CsCa2Nb3O10 (P4/mmm)

CsCa2Nb3O10 was modelled from RbCa2Nb3O10 (P4/mmm) by replacing Rb by Cs.

How was it computed?
PBE: plane-wave DFT (our DFT code), gave the structure
HSE06@PBE: hybrid DFT (GPAW), at the PBE geometry
MACE-MPA-0: machine-learned potential, relaxed for itself

Computing times, on virtual CPUs of a shared Intel Xeon (Granite Rapids) server
Method | k-points | One run
PBE (our DFT code) | 6×6×2 | 18 s on 1 CPU
r2SCAN (our DFT code) | 6×6×2 | 32 s on 1 CPU
HSE06@PBE (GPAW) | 4×4×1 | not given
MACE-MPA-0 | n/a | under 1 s on 1 CPU
One run is the wall time to compute the 16-atom cell from scratch, at fixed geometry with those k-points, plus any analysis of its bands, orbitals and charges, which differs between methods.

A machine-learned potential finds that this structure, once disturbed, distorts and gains at least 32 meV per atom.

Where are the atoms?
The crystal is tetragonal (P4/mmm). Its primitive cell in fractional coordinates:
a, b, c = 3.945, 3.945, 15.44 Å; α, β, γ = 90°, 90°, 90°
O 0 0 0.6087
O 0 0 0.3913
O 0.5 0 0.7508
O 0 0.5 0.7508
O 0.5 0 0.2492
O 0 0.5 0.2492
O 0 0.5 0
O 0.5 0 0
O 0 0 0.1267
O 0 0 0.8733
Ca 0.5 0.5 0.8528
Ca 0.5 0.5 0.1472
Cs 0.5 0.5 0.5
Nb 0 0 0
Nb 0 0 0.2761
Nb 0 0 0.7239

Cs has 8 O at 3.26 Å; Nb has 6 O at 1.78 to 2.31 Å.

What does the calculation predict?
Property | Method and value
Band gap (eV) | PBE gives 1.63, HSE06@PBE gives 3.53
Formation energy (eV/atom) | PBE gives −2.769, MACE-MPA-0 gives −2.851
Volume per atom (Å³) | PBE gives 15.02, MACE-MPA-0 gives 15.31
Harmonic-mean electron mass (m_e) | PBE gives 0.459
Highest TO phonon at Γ (cm⁻¹) | PBE gives 904, MACE-MPA-0 gives 879

In PBE the gap is indirect; the valence edge is mainly O p; the conduction edge is mainly Nb d.

What is known of its stability?
At 0 K, PBE finds it unstable against strain.